Crystal record: Li3CoAs2O8 (P21/c)

The starting structure is that of Li3MnP2O8 (P21/c), with Mn replaced by Co, and P replaced by As.

Method
VASP relaxed the atoms and the lattice in PBE+U, with PBE PAW potentials (Li_sv, O, Co, As), a 520 eV cutoff, Gaussian smearing of 0.05 eV, U = 3.32 eV on Co d and 6×3×4 k-points along the computed cell's own vectors. r2SCAN was run once at that geometry, with no U, from the same starting spins. The spins are collinear and spin–orbit coupling is left out, so no moment has an orbital part. An atom's moment is the part within a sphere round it, so the atoms' moments needn't add up to the cell's. In a test, such moments on V to Ni lay typically 0.2 to 0.4 μB from measured ordered moments. In a test, a search of spin orders like the one below ended with antiparallel spins for three in four known antiferromagnets, and with parallel ones for seven in eight ferromagnets.

Computing times, on virtual CPUs of a shared Intel Xeon server
Method | k-points | Work | Runs | Total CPU time
PBE+U (VASP) | 6×3×4 | 1 cell of 28 atoms, relaxed | 11 | 9.5 h
r2SCAN (VASP) | 6×3×4 | 1 cell of 28 atoms, fixed geometry | 1 | 2.1 h
A total includes any relaxation, mostly from another method's geometry, and further runs for band edges, spin states, other properties or references, whose cells and meshes can differ.

The PBE+U formation energy is against the pure elements, each relaxed by the same method but with no U on Co. It includes the fitted corrections of Wang et al. (2021) that the Materials Project uses: −0.687 eV for each O and −1.638 eV for each Co. In a test on known compounds, such values lay typically 0.05 eV per atom from measured enthalpies, and over 0.18 in one case of ten. It doesn't show whether the crystal is stable against other compounds.

Structure
The crystal is monoclinic (P21/c). Its 28-atom cell in fractional coordinates:
a, b, c = 4.904, 9.512, 7.956 Å; α, β, γ = 90°, 123.24°, 90°
Li 0.5 0.5 0.5
Li 0.5 0 0
Li 0.1569 0.8756 0.1535
Li 0.8431 0.3756 0.3465
Li 0.1569 0.6244 0.6535
Li 0.8431 0.1244 0.8465
O 0.5916 0.6524 0.6879
O 0.4084 0.1524 0.8121
O 0.5916 0.8476 0.1879
O 0.4084 0.3476 0.3121
O 0.7479 0.9173 0.8826
O 0.2521 0.4173 0.6174
O 0.7479 0.5827 0.3826
O 0.2521 0.0827 0.1174
O 0.9789 0.6507 0.1438
O 0.0211 0.1507 0.3562
O 0.9789 0.8493 0.6438
O 0.0211 0.3493 0.8562
O 0.2864 0.8919 0.46
O 0.7136 0.3919 0.04
O 0.2864 0.6081 0.96
O 0.7136 0.1081 0.54
Co 0 0 0.5
Co 0 0.5 0
As 0.6499 0.8276 0.6733
As 0.3501 0.3276 0.8267
As 0.6499 0.6724 0.1733
As 0.3501 0.1724 0.3267

Spin moments in μB, in the same order of atoms:
PBE+U: 0.00 0.00 0.00 0.00 0.00 0.00 0.02 0.02 0.02 0.02 0.00 0.00 0.00 0.00 0.00 0.00 0.00 0.00 −0.02 −0.02 −0.02 −0.02 1.96 1.96 0.00 0.00 0.00 0.00
r2SCAN: 0.00 0.00 0.00 0.00 0.00 0.00 0.02 0.02 0.02 0.02 0.00 0.00 0.00 0.00 0.01 0.01 0.01 0.01 0.00 0.00 0.00 0.00 1.88 1.88 0.00 0.00 0.00 0.00

Results
Net spin moment of the 28-atom cell: PBE+U gives 4.00 μB, r2SCAN gives 4.00 μB
Formation energy: PBE+U gives −1.901 eV/atom
Volume: PBE+U gives 11.09 Å³ per atom

In PBE+U the state given has parallel spins, and a gap at the computed k-points. Its spins started with sizes of 0.6 μB on Co. The crystal was first relaxed from a start with parallel spins, and one other pattern of signs was then tried at that geometry. The first state is the one given. The other had antiparallel spins that cancel, and lay within 1 meV per atom of Co of it, above or below. So small a difference leaves the true order open. The same was done from high starting moments on Co, which ended 5 meV per atom higher, with up to 3.1 μB on Co. The relaxation kept the symmetry of the atoms and their starting spins. Any distortions of under 0.02 Å were then averaged out.